Computed properties of KHSe (Cc)

This crystal was modelled from LiHSe (Cc) by replacing Li by K.

The geometry is from PBEsol (VASP, 520 eV cutoff) under symmetry constraints. Single-point runs followed with the hybrid HSE06 (VASP) and the hybrid B3PW91 (VASP). Values from the machine-learned potential PET-OMAD-S follow a separate relaxation.

Computing times, on virtual CPUs of a shared Intel Xeon server
Method | k-points | One run
PBEsol (VASP) | 5×5×3 | 79 s on 1 CPU
B3PW91 (VASP) | 3×3×2 | 78 s on 2 CPUs
HSE06 (VASP) | 3×3×2 | 71 s on 2 CPUs
HSE06+BSE (VASP) | 7×7×4 | 61 min on 16 CPUs
PET-OMAD-S | n/a | under 1 s on 1 CPU
One run is the wall time to compute the 6-atom cell from scratch, at fixed geometry with those k-points, plus any analysis of its bands, orbitals and charges, which differs between methods. The time of a method with +BSE in its name includes its semilocal bands and screening, but not the run whose gap it borrows.

Optical values are for the mean permittivity over polarisations, from direct transitions, broadened by 0.1 eV or more, and lack excitons, local fields and phonons. They have a k-mesh of their own (10×10×6), which can leave them a few per cent off. The onset of absorption is not the band gap. In tests on known crystals, it was typically 23% too low in PBEsol and 8% too low in r2SCAN. For HSE06 and B3PW91 they come from the transitions of PBEsol, all moved by the difference between the direct gaps, which can jump by a few tenths of an eV where that gap changes its k-point or its bands. In tests on transparent crystals, the index at 589 nm was typically 11% too high in PBEsol and 6% too high in r2SCAN, and 3 or 4% off with the hybrid HSE06. In tests on known crystals, the index and extinction at 193 nm were typically 0.1 off, and at times 0.6. A method whose gap is too narrow can find absorption in a crystal that is really transparent at that wavelength. B3PW91 is Becke's global hybrid of three parameters, with PW91 correlation.

The crystal is monoclinic (Cc). Its primitive cell in extended XYZ format, in Å:
6
Lattice="3.4509 -3.3998 -0.0884 3.4509 3.3998 -0.0884 -0.676 0 8.733" pbc="T T T"
H 3.529 -0.656 6.101
H 3.867 0.656 1.734
K 2.69 -3.173 8.588
K 3.028 3.173 4.221
Se 4.57 -1.685 6.359
Se 4.908 1.685 1.993

K has 4 Se at 3.27 to 3.28 Å.

Band gap (eV): PBEsol gives 2.58, HSE06 gives 3.63, B3PW91 gives 4.16
Formation energy (eV/atom): PBEsol gives −0.637, PET-OMAD-S gives −0.640
Volume per atom (Å³): PBEsol gives 34.08, PET-OMAD-S gives 33.53
Onset of strong absorption (10 per μm), in eV: PBEsol gives 4.75
Reflectance at 589 nm (%): PBEsol gives 7.6, HSE06 gives 6.0, B3PW91 gives 5.5
Refractive index at 589 nm: PBEsol gives 1.76, HSE06 gives 1.65, B3PW91 gives 1.61
Extinction coefficient at 193 nm: PBEsol gives 0.79, HSE06 gives 0.78, B3PW91 gives 0.27

In PBEsol the gap is indirect; the valence edge is mainly Se p; the conduction edge is mainly Se s and Se p. Local-orbital optB88-vdW in the program SIESTA has no result, as its relaxation didn't settle in 14 steps. r2SCAN in the program VASP has no result, as its relaxation didn't settle in 14 steps. Excitons were added by the Bethe-Salpeter equation (HSE06+BSE, in VASP), on r2SCAN bands moved rigidly to the gap of HSE06. In tests, such excitons' binding energies lay 10 to 90% above those of published calculations. The ions are held still. In a polar crystal their screening weakens the real binding, at times severalfold if it is well under 1 eV. HSE06's gap is often 1 to 3 eV too narrow in a wide-gap crystal, and about 1 eV in a thin film, which puts the excitons too low by as much, and an index up to 15% too high. In HSE06+BSE, the lowest direct exciton's binding energy is 1.43 eV and the lowest bright exciton's energy is 2.28 eV. The binding energy counts from the smallest direct gap, and that exciton is bright.

At 0 K, PBEsol finds almost no stiffness against one strain.